Relaxed structures: LiAlTe2

In LiAlTe2, every Al atom was replaced by Ga or In. Each began in the structure of LiAlTe2, and the atoms and the lattice relaxed within its symmetry.

LiAlTe2 (R3m), relaxed in PBEsol (GPAW):
{"group": "R3m", "cell": {"a": 4.331, "c": 21.633}, "sites": [["Al", "3a", 0, 0, 0.01], ["Li", "3a", 0, 0, 0.4915], ["Te", "3a", 0, 0, 0.1251], ["Te", "3a", 0, 0, 0.6234]]}

LiGaTe2 (R3m), held on the lattice of LiAlTe2, relaxed in PBEsol (GPAW):
{"group": "R3m", "cell": {"a": 4.331, "c": 21.633}, "sites": [["Ga", "3a", 0, 0, 0.0098], ["Li", "3a", 0, 0, 0.4917], ["Te", "3a", 0, 0, 0.1255], ["Te", "3a", 0, 0, 0.623]]}
